Computed properties of Sc2ZrNbGe2 (P-4m2)

This crystal was derived from Sc2TiNbGe2 (P-4m2) by replacing Ti by Zr.

Method
Our DFT code relaxed the cell in r2SCAN, with our DFT code's soft PAW datasets, plane waves to 500 eV, Gaussian smearing of 0.1 eV. That geometry also served for LDA+SOC (VASP). A copy was also relaxed with the hybrid HSE06 (our DFT code) and PBEsol (our DFT code).

Computing times, on virtual CPUs of a shared AMD EPYC server
Method | k-points | One run
r2SCAN (our DFT code) | 10×10×5 | 56 s on 1 CPU
PBEsol (our DFT code) | 10×10×5 | 36 s on 1 CPU
LDA+SOC (VASP) | 10×10×5 | not given
MVS (VASP) | 10×10×5 | not given
LAK (VASP) | 10×10×5 | not given
HSE06 (our DFT code) | 8×8×4 | 55 s on 4 CPUs
One run is the wall time to compute the 6-atom cell from scratch, at fixed geometry with those k-points, plus any analysis of its bands, orbitals and charges, which differs between methods.

HSE06 tends to make a metal's bands too wide and its moments too large, so a GGA is often nearer to measurement. The density of states is a broadened average over interpolated bands, and can be 20% or more from the value at the Fermi level itself.

Structure
data_Sc2ZrNbGe2
_symmetry_space_group_name_H-M 'P-4m2'
_symmetry_Int_Tables_number 115
_cell_length_a 4.002
_cell_length_b 4.002
_cell_length_c 7.468
_cell_angle_alpha 90
_cell_angle_beta 90
_cell_angle_gamma 90
loop_
_atom_site_label
_atom_site_fract_x
_atom_site_fract_y
_atom_site_fract_z
Sc1 0 0.5 0.3485
Zr1 0 0 0
Ge1 0.5 0 0.2725
Nb1 0.5 0.5 0

Properties
Property | Method and value
Formation energy (eV/atom) | r2SCAN gives −0.742, HSE06 gives −0.757, PBEsol gives −0.707
Volume per atom (Å³) | r2SCAN gives 19.94, HSE06 gives 19.92, PBEsol gives 19.33
Bulk modulus (GPa) | HSE06 gives 110, PBEsol gives 107
Density of states at E_F (states/eV per atom) | r2SCAN gives 0.72, HSE06 gives 0.52, PBEsol gives 0.86, LDA+SOC gives 0.87
Shear modulus (GPa) | HSE06 gives 58
Highest phonon at Γ (cm⁻¹) | r2SCAN gives 281, HSE06 gives 286, PBEsol gives 278

It has no band gap in r2SCAN, and the states at the Fermi level are mainly Sc d and Nb d. It has none in HSE06 either.

Stability
At 0 K, r2SCAN finds no imaginary vibration at the zone centre.